Computed properties of Ba4NiPt7P12 (P-1)

This crystal was derived from BaPt2P3 (P21/c) by replacing 12.5% of the Pt by Ni in an ordered pattern.

Structure relaxed by PBEsol in the program VASP. Also run on that structure: the hybrid HSE06 (VASP). Relaxed separately: the machine-learned potential PET-OMat-S.

Computing times, on virtual CPUs of a shared Intel Xeon server
Method | k-points | One run
PBEsol (VASP) | 4×6×3 | 6.8 min on 16 CPUs
r2SCAN (VASP) | 4×6×3 | 18 min on 16 CPUs
HSE06 (VASP) | 2×3×2 | 27 min on 16 CPUs
PET-OMat-S | n/a | under 1 s on 1 CPU
One run is the wall time to compute the 24-atom cell from scratch, at fixed geometry with those k-points, plus any analysis of its bands, orbitals and charges, which differs between methods.

The properties listed below are for a state with no moment on Ni. Spin-orbit coupling is left out of the properties listed below, though the crystal holds Pt. The formation energy's elemental references include orthorhombic P. A review of the runs doubts the band gap from HSE06 (VASP), as the k-points may have missed a band edge, or a crossing of bands.

The crystal is triclinic, P-1 (No. 2), with a = 5.730 Å, b = 8.205 Å, c = 11.651 Å, α = 73.6°, β = 89.2°, γ = 89.5°. Its sites are P 2i (0.381, 0.068, 0.9289), 2i (0.137, 0.066, 0.4354), 2i (0.116, 0.723, 0.0852), 2i (0.611, 0.262, 0.4192), 2i (0.346, 0.452, 0.3284), 2i (0.154, 0.460, 0.8223); Ba 2i (0.412, 0.245, 0.1452), 2i (0.075, 0.242, 0.6483); Ni 1f (1/2, 0, 1/2); Pt 1a (0, 0, 0), 1h (1/2, 1/2, 1/2), 1c (0, 1/2, 0), 2i (0.017, 0.667, 0.6592), 2i (0.483, 0.661, 0.1646). Ni has 4 P at 2.19 to 2.23 Å.

At 0 K, PET-OMat-S finds no imaginary vibration in a supercell of 48 atoms. Its PBEsol energy of mixing from BaPt2P3 and BaNi2P3 in the P21/c structure is +12 meV/atom.

Property | PBEsol | HSE06 | PET-OMat-S
Band gap (eV) | 0.00 | 0.48 | n/a
Formation energy (eV/atom) | −0.897 | n/a | −0.856
Volume per atom (Å³) | 21.89 | n/a | 22.81
Bulk modulus (GPa) | n/a | n/a | 84

It has no band gap in PBEsol.